Er8FeGe2Sb4 (I-42m)

The starting structure is that of Nb8PdSi2Sb4 (I-42m), with Nb replaced by Er, Pd replaced by Fe, and Si replaced by Ge.

VASP relaxed the atoms and the lattice in PBE, with PBE PAW potentials (Fe_pv, Ge_d, Sb, Er_3), a 520 eV cutoff, Gaussian smearing of 0.1 eV and 5×5×5 k-points along the computed cell's own vectors. The spins are collinear and spin–orbit coupling is left out, so no moment has an orbital part. An atom's moment is the part within a sphere round it, so the atoms' moments needn't add up to the cell's.

Computing times, on virtual CPUs of a shared Intel Xeon server
Method | k-points | Work | Runs | Total CPU time
PBE (VASP) | 5×5×5 | 1 cell of 15 atoms, relaxed | 3 | 2.8 h
A total includes any relaxation, mostly from another method's geometry, and further runs for band edges, spin states, other properties or references, whose cells and meshes can differ.

The 4f electrons of Er are frozen in the core, as in Er³⁺, so no computed moment includes theirs. By Hund's rules the free ion has 9 μB, from spin and orbit together, and a crystal's field can lower that. The PBE formation energy is against the pure elements, each relaxed by the same method, and has no fitted corrections. In a test on known compounds, such values lay typically 0.05 eV per atom from measured enthalpies, and over 0.18 in one case of ten. It doesn't show whether the crystal is stable against other compounds.

The crystal is tetragonal (I-42m). Its 15-atom cell in JSON:
{"lattice_angstrom": [[-5.6536, 5.6536, 2.8652], [5.6536, -5.6536, 2.8652], [5.6536, 5.6536, -2.8652]], "species": ["Fe", "Ge", "Ge", "Sb", "Sb", "Sb", "Sb", "Er", "Er", "Er", "Er", "Er", "Er", "Er", "Er"], "fractional": [[0.5, 0.5, 0.0], [0.0, 0.5, 0.5], [0.5, 0.0, 0.5], [0.6028, 0.8851, 0.0], [0.8851, 0.6028, 0.0], [0.3972, 0.3972, 0.2823], [0.1149, 0.1149, 0.7177], [0.034, 0.8314, 0.3729], [0.4586, 0.6612, 0.6271], [0.966, 0.3388, 0.7974], [0.5414, 0.1686, 0.2026], [0.1686, 0.5414, 0.2026], [0.3388, 0.966, 0.7974], [0.6612, 0.4586, 0.6271], [0.8314, 0.034, 0.3729]]}

Spin moments in μB, without the 4f electrons of Er, in the same order of atoms:
PBE: 0.02 0.00 0.00 0.00 0.00 0.00 0.00 0.02 0.02 0.02 0.02 0.02 0.02 0.02 0.02

Property | Method and value
Net spin moment of the 15-atom cell, without the 4f electrons of Er | PBE gives 0.17 μB
Formation energy | PBE gives −0.649 eV/atom
Volume | PBE gives 24.42 Å³ per atom

In PBE the state given has no atom with a moment of 0.1 μB or more, and no gap or one of under 0.1 eV. Its spins started with sizes of 3 μB on Fe. The crystal was relaxed from a start with parallel spins. No antiparallel start was tried, and one might keep its moments. The relaxation kept the symmetry of the atoms and their starting spins. Any distortions of under 0.02 Å were then averaged out.